Computed properties of Ta2NbCN2 (Ama2)

This crystal was built from Ta2VCN2 (Ama2; itself made from TaN by substitution) by replacing V by Nb.

How was it computed?
We optimised the atoms and lattice with plane-wave r2SCAN, keeping the symmetry. For comparison we relaxed it with the hybrid HSE06 and PBEsol.

Computing times, on virtual CPUs of a shared AMD EPYC server
Method | k-points | One run
r2SCAN | 6×8×8 | 2 min on 1 CPU
PBEsol | 6×8×8 | 83 s on 1 CPU
r2SCAN+rVV10 | 6×8×8 | 2.5 min on 2 CPUs
HSE06 | 6×8×8 | 1.8 min on 8 CPUs
HISS+SOC | 6×8×8 | 10 min on 16 CPUs
PBEsol+DMFT (w2dynamics) | 8×8×6 | not given
One run is the wall time to compute the 12-atom cell from scratch, at fixed geometry with those k-points, plus any analysis of its bands, orbitals and charges, which differs between methods. DMFT's k-points and times are for primitive cells, which can have fewer atoms, and one run covers its bands and all the iterations of its loop.

The formation energy's elemental references include diamond-cubic C. The resistivity is only the part that phonons cause in a perfect, ordered crystal, by the Boltzmann equation with harmonic phonons and no thermal expansion. In tests, half of 74 compounds measured 1.1 to 2 times r2SCAN's value, or 1.2 to 2.1 times PBEsol's, in part from their defects. A quarter measured more, carbides often several times as much, and a few about a third less than was computed. Spin-orbit coupling is left out, and can matter with Ta: in tests with Ta, W, Re, Ir and Pt, leaving it out put the resistivity 4 to 36% low. The mean over directions is the inverse of the mean conductivity, and is near a polycrystal's value. HSE06 tends to make a metal's bands too wide and its moments too large, so a GGA is often nearer to measurement.

Where are the atoms?
Orthorhombic, Ama2 (No. 40), with a = 5.851 Å, b = 9.197 Å, c = 5.203 Å
C 4a (0, 0, 0.610)
N 8c (0.000, 0.195, 0.192)
Nb 4b (1/4, 0.165, 0.499)
Ta 4a (0, 0, 0.008), 4b (3/4, 0.166, 0.499)

What does the calculation predict?
Method | Formation energy (eV/atom) | Volume per atom (Å³) | Resistivity from phonons at 300 K (mean over directions), in μΩ cm | Bulk modulus (GPa)
r2SCAN | −1.027 | 11.67 | 27.4 | n/a
HSE06 | −0.986 | 11.53 | n/a | n/a
PBEsol | −0.988 | 11.48 | 24.0 | 304

It has no band gap in r2SCAN, and the states at the Fermi level are mainly Ta d and Nb d. It has none in HSE06 or HISS+SOC either. Dynamical mean-field theory (PBEsol+DMFT in w2dynamics; U = 3.1 eV and J = 0.48 eV on Nb d; a static U of 6 eV on N p) describes the paramagnet at 600 K. Such results depend on U and J, and some true Mott insulators stay metals. The paramagnet is a Fermi liquid. It has a mass enhancement of 1.0 and no large unscreened d moment.

What is known of its stability?
At 0 K, r2SCAN finds no imaginary vibration in a supercell of 96 atoms.